Relaxed structures: Ta3VW2

Films of Ta3VW2 with (110) faces were cut to different thicknesses. Each has the bulk's composition, and bare surfaces. The in-plane lattice was held at the bulk's, and all atoms relaxed.

Ta3VW2 (P4/mmm), relaxed in PBEsol (VASP):
{"group": "P4/mmm", "cell": {"a": 3.193, "c": 9.525}, "sites": [["Ta", "1a", 0, 0, 0], ["Ta", "2g", 0, 0, 0.3369], ["V", "1d", 0.5, 0.5, 0.5], ["W", "2h", 0.5, 0.5, 0.1702]]}

The (110) surface of Ta3VW2 (P4/mmm), 4.5 Å film, relaxed in r2SCAN (VASP):
12
Lattice="9.5741 0 0 0 4.5509 0 0 0 15.2577" pbc="T T F"
Ta 3.143 2.275 6.546
Ta 6.431 2.275 6.546
W 1.602 0 6.567
W 7.972 0 6.567
Ta 0 2.275 6.562
V 4.787 0 6.775
V 4.787 2.275 8.483
Ta 0 0 8.696
Ta 3.143 0 8.712
Ta 6.431 0 8.712
W 1.602 2.275 8.691
W 7.972 2.275 8.691

The (110) surface of Ta3VW2 (P4/mmm), 4.5 Å film, relaxed in PBEsol (VASP):
12
Lattice="9.5251 0 0 0 4.5154 0 0 0 15.2577" pbc="T T F"
W 1.596 0 6.579
W 7.929 0 6.579
Ta 0 2.258 6.564
Ta 3.148 2.258 6.553
Ta 6.377 2.258 6.553
V 4.763 0 6.751
V 4.763 2.258 8.507
Ta 0 0 8.693
Ta 3.148 0 8.704
Ta 6.377 0 8.704
W 1.596 2.258 8.679
W 7.929 2.258 8.679

The (110) surface of Ta3VW2 (P4/mmm), 6.8 Å film, relaxed in r2SCAN (VASP):
18
Lattice="9.5741 0 0 0 4.5509 0 0 0 17.5155" pbc="T T F"
W 1.616 0 6.527
W 7.958 0 6.527
Ta 0 2.275 6.517
Ta 3.196 2.275 6.533
Ta 6.378 2.275 6.533
V 4.787 0 6.608
Ta 0 0 8.758
Ta 3.209 0 8.758
Ta 6.365 0 8.758
W 1.614 2.275 8.758
V 4.787 2.275 8.758
W 7.96 2.275 8.758
V 4.787 0 10.907
W 1.616 0 10.988
W 7.958 0 10.988
Ta 0 2.275 10.999
Ta 3.196 2.275 10.982
Ta 6.378 2.275 10.982

The (110) surface of Ta3VW2 (P4/mmm), 6.8 Å film, relaxed in PBEsol (VASP):
18
Lattice="9.5251 0 0 0 4.5154 0 0 0 17.5155" pbc="T T F"
W 1.609 0 6.546
W 7.916 0 6.546
Ta 0 2.258 6.525
Ta 3.185 2.258 6.545
Ta 6.34 2.258 6.545
V 4.763 0 6.628
Ta 0 0 8.758
Ta 3.197 0 8.758
Ta 6.328 0 8.758
W 1.606 2.258 8.758
V 4.763 2.258 8.758
W 7.919 2.258 8.758
V 4.763 0 10.887
W 1.609 0 10.969
W 7.916 0 10.969
Ta 0 2.258 10.99
Ta 3.185 2.258 10.97
Ta 6.34 2.258 10.97

The (110) surface of Ta3VW2 (P4/mmm), 9.0 Å film, relaxed in r2SCAN (VASP):
24
Lattice="9.5741 0 0 0 4.5509 0 0 0 19.7732" pbc="T T F"
W 1.618 0 6.527
W 7.956 0 6.527
Ta 0 2.275 6.52
V 4.787 0 6.641
Ta 3.177 2.275 6.56
Ta 6.397 2.275 6.56
Ta 0 0 8.734
W 1.616 2.275 8.742
V 4.787 2.275 8.727
W 7.958 2.275 8.742
Ta 3.21 0 8.757
Ta 6.365 0 8.757
W 1.616 0 11.032
V 4.787 0 11.046
W 7.958 0 11.032
Ta 0 2.275 11.039
Ta 3.21 2.275 11.016
Ta 6.365 2.275 11.016
V 4.787 2.275 13.133
Ta 3.177 0 13.213
Ta 6.397 0 13.213
W 1.618 2.275 13.246
W 7.956 2.275 13.246
Ta 0 0 13.253

The (110) surface of Ta3VW2 (P4/mmm), 9.0 Å film, relaxed in PBEsol (VASP):
24
Lattice="9.5251 0 0 0 4.5154 0 0 0 19.7732" pbc="T T F"
Ta 0 2.258 6.536
W 1.61 0 6.558
W 7.915 0 6.558
Ta 3.17 2.258 6.581
Ta 6.356 2.258 6.581
V 4.763 0 6.676
Ta 0 0 8.742
W 1.607 2.258 8.749
V 4.763 2.258 8.732
W 7.918 2.258 8.749
Ta 3.199 0 8.764
Ta 6.326 0 8.764
W 1.607 0 11.024
V 4.763 0 11.041
W 7.918 0 11.024
Ta 0 2.258 11.031
Ta 3.199 2.258 11.009
Ta 6.326 2.258 11.009
V 4.763 2.258 13.097
Ta 0 0 13.237
Ta 3.17 0 13.192
Ta 6.356 0 13.192
W 1.61 2.258 13.215
W 7.915 2.258 13.215
